Relaxed structures: MgV2O4

In MgV2O4, one Mg atom in 4 was replaced by Cr or Ru. All runs used one cell of 28 atoms, in which the atoms and the lattice relaxed.

Cr substituting for Mg in MgV2O4 (Fd-3m), 1 in 4, spin-polarized, not the ground state, relaxed in PBEsol:
{"group": "C222", "cell": {"a": 8.347, "b": 8.348, "c": 8.357}, "sites": [["Cr", "2d", 0, 0, 0.5], ["Mg", "2b", 0, 0.5, 0], ["Mg", "4k", 0.25, 0.25, 0.2506], ["O", "8l", 0.1158, 0.3842, 0.3846], ["O", "8l", 0.1158, 0.1158, 0.116], ["O", "8l", 0.1351, 0.3649, 0.8644], ["O", "8l", 0.1352, 0.1353, 0.6358], ["V", "8l", 0.1238, 0.3762, 0.6241], ["V", "8l", 0.1245, 0.1245, 0.8772]]}

Cr substituting for Mg in MgV2O4 (Fd-3m), 1 in 4, spin-polarized, not the ground state, relaxed in r2SCAN (doubtful: the cells may differ in a second way, such as a distortion that only some of them made, so their differences needn't come from the stated change):
{"group": "P-4m2", "cell": {"a": 6.131, "c": 7.823}, "sites": [["Cr", "1a", 0, 0, 0], ["Mg", "1c", 0.5, 0.5, 0.5], ["Mg", "2g", 0, 0.5, 0.7498], ["O", "4j", 0, 0.2185, 0.626], ["O", "4j", 0, 0.2857, 0.1137], ["O", "4k", 0.2189, 0.5, 0.3799], ["O", "4k", 0.2816, 0.5, 0.8731], ["V", "4j", 0, 0.2506, 0.37], ["V", "4k", 0.252, 0.5, 0.1293]]}

Ru substituting for Mg in MgV2O4 (Fd-3m), 1 in 4, spin-polarized, not the ground state, relaxed in PBEsol (doubtful):
{"group": "C222", "cell": {"a": 8.342, "b": 8.353, "c": 8.412}, "sites": [["Mg", "2b", 0, 0.5, 0], ["Mg", "4k", 0.25, 0.25, 0.2521], ["O", "8l", 0.1153, 0.3847, 0.3857], ["O", "8l", 0.1153, 0.1151, 0.1153], ["O", "8l", 0.1337, 0.3663, 0.8655], ["O", "8l", 0.1392, 0.14, 0.644], ["Ru", "2d", 0, 0, 0.5], ["V", "8l", 0.1248, 0.3758, 0.6251], ["V", "8l", 0.126, 0.126, 0.8774]]}
